Relaxed structures: MgLu2S4

The crystal structure of MgLu2S4 was changed from I41/amd to Fd-3m or I-42d. The composition was held, and the atoms and the lattice relaxed within each structure's symmetry.

MgLu2S4 (I-42d), relaxed in PBEsol (VASP):
{"group": "I-42d", "cell": {"a": 7.954, "c": 8.203}, "sites": [["Lu", "8d", 0.1313, 0.25, 0.625], ["Mg", "4a", 0, 0, 0], ["S", "16e", 0.0678, 0.1913, 0.3118]]}
